Hexagonal Zr4RuAlC2 from first principles

The starting structure is that of Zr2AlC (P6_3/mmc), with 1/2 of the Al replaced by Ru in one ordered arrangement.

r2SCAN: meta-GGA DFT, gave the structure
HSE06: hybrid DFT, relaxed for itself
PBEsol: plane-wave DFT, relaxed for itself
PET-OMat-S: machine-learned potential, relaxed for itself

Computing times, on virtual CPUs of a shared Intel Xeon server
Method | k-points | One run
r2SCAN | 12×12×3 | 76 s on 1 CPU
PBEsol | 12×12×3 | 55 s on 1 CPU
r2SCAN+SOC | 12×12×3 | 2.9 min on 1 CPU
HSE06 | 10×10×3 | 92 s on 4 CPUs
HSE12s | 10×10×3 | 1.7 min on 4 CPUs
PET-OMat-S | n/a | under 1 s on 1 CPU
PBEsol+DMFT (w2dynamics) | 14×14×4 | not given
One run is the wall time to compute the 8-atom cell from scratch, at fixed geometry with those k-points, plus any analysis of its bands, orbitals and charges, which differs between methods. DMFT's k-points and times are for primitive cells, which can have fewer atoms, and one run covers its bands and all the iterations of its loop.

The formation energy's elemental references include diamond-cubic C. HSE06 tends to make a metal's bands too wide and its moments too large, so a GGA is often nearer to measurement. The density of states is a broadened average over interpolated bands, and can be 20% or more from the value at the Fermi level itself.

Property | r2SCAN | HSE06 | PBEsol | PET-OMat-S
Formation energy (eV/atom) | −0.672 | −0.686 | −0.597 | −0.592
Volume per atom (Å³) | 16.47 | 16.27 | 16.05 | 16.57
Bulk modulus (GPa) | n/a | n/a | 154 | 135
Density of states at E_F (states/eV per atom) | 0.60 | 0.49 | 0.62 | n/a
Shear modulus (GPa) | n/a | n/a | 85 | 65
Debye temperature from elasticity (K) | n/a | n/a | 469 | 412
Highest phonon at Γ (cm⁻¹) | n/a | n/a | 558 | 526

It has no band gap in r2SCAN, and the states at the Fermi level are mainly Zr d and Ru d. It has none in HSE06 or HSE12s either. Dynamical mean-field theory (PBEsol+DMFT in w2dynamics; U = 4.7 eV and J = 0.62 eV on Ru d) describes the paramagnet at 600 K. Such results depend on U and J. The paramagnet is a Fermi liquid. It has a mass enhancement of 1.1 and no large unscreened d moment.

At 0 K, PBEsol finds an imaginary vibration in a supercell of 400 atoms, which may only come from too few k-points.

The crystal is hexagonal (P-6m2). Its primitive cell in POSCAR format:
Zr4RuAlC2
1.0
3.2819 0 0
-1.6409 2.8422 0
0 0 14.128
C Al Zr Ru
2 1 4 1
Direct
0.6667 0.3333 0.7577
0.6667 0.3333 0.2423
0 0 0.5
0 0 0.8552
0.3333 0.6667 0.3311
0.3333 0.6667 0.6689
0 0 0.1448
0.3333 0.6667 0